Relaxed structures: NbZn2Tl

Superlattices of NbZn2Tl and TaZn2Tl were built with (001) interfaces. Each has n planes of Nb and then n of Ta, and n was varied. Each stands free: its atoms and lattice relaxed, so the two kinds of layer share one in-plane lattice. The two pure crystals are given unstrained, in the same structure.

NbZn2Tl (P4/mmm), relaxed in r2SCAN (VASP):
{"group": "P4/mmm", "cell": {"a": 4.122, "c": 4.037}, "sites": [["Nb", "1a", 0, 0, 0], ["Tl", "1c", 0.5, 0.5, 0], ["Zn", "2e", 0, 0.5, 0.5]]}

NbZn2Tl (P4/mmm), relaxed in vdW-DF-cx (Quantum ESPRESSO):
{"group": "P4/mmm", "cell": {"a": 4.097, "c": 4.0}, "sites": [["Nb", "1a", 0, 0, 0], ["Tl", "1c", 0.5, 0.5, 0], ["Zn", "2e", 0, 0.5, 0.5]]}

TaNbZn4Tl2 (P4/mmm), 1 + 1 superlattice, relaxed in PBEsol (VASP):
{"group": "P4/mmm", "cell": {"a": 4.098, "c": 7.984}, "sites": [["Nb", "1b", 0, 0, 0.5], ["Ta", "1a", 0, 0, 0], ["Tl", "1c", 0.5, 0.5, 0], ["Tl", "1d", 0.5, 0.5, 0.5], ["Zn", "4i", 0, 0.5, 0.2493]]}

TaNbZn4Tl2 (P4/mmm), 1 + 1 superlattice, relaxed in vdW-DF-cx (Quantum ESPRESSO):
{"group": "P4/mmm", "cell": {"a": 4.099, "c": 7.966}, "sites": [["Nb", "1b", 0, 0, 0.5], ["Ta", "1a", 0, 0, 0], ["Tl", "1c", 0.5, 0.5, 0], ["Tl", "1d", 0.5, 0.5, 0.5], ["Zn", "4i", 0, 0.5, 0.2492]]}

TaNbZn4Tl2 (P4/mmm), 2 + 2 superlattice, relaxed in r2SCAN (VASP):
{"group": "P4/mmm", "cell": {"a": 4.122, "c": 16.086}, "sites": [["Nb", "2g", 0, 0, 0.3742], ["Ta", "2g", 0, 0, 0.1242], ["Tl", "2h", 0.5, 0.5, 0.1249], ["Tl", "2h", 0.5, 0.5, 0.3749], ["Zn", "2e", 0, 0.5, 0.5], ["Zn", "2f", 0, 0.5, 0], ["Zn", "4i", 0, 0.5, 0.2492]]}

TaNbZn4Tl2 (P4/mmm), 2 + 2 superlattice, relaxed in PBEsol (VASP):
{"group": "P4/mmm", "cell": {"a": 4.095, "c": 15.986}, "sites": [["Nb", "2g", 0, 0, 0.3744], ["Ta", "2g", 0, 0, 0.1243], ["Tl", "2h", 0.5, 0.5, 0.1249], ["Tl", "2h", 0.5, 0.5, 0.3749], ["Zn", "2e", 0, 0.5, 0.5], ["Zn", "2f", 0, 0.5, 0], ["Zn", "4i", 0, 0.5, 0.2494]]}

TaZn2Tl (P4/mmm), relaxed in PBEsol (VASP):
{"group": "P4/mmm", "cell": {"a": 4.099, "c": 3.982}, "sites": [["Ta", "1a", 0, 0, 0], ["Tl", "1c", 0.5, 0.5, 0], ["Zn", "2e", 0, 0.5, 0.5]]}
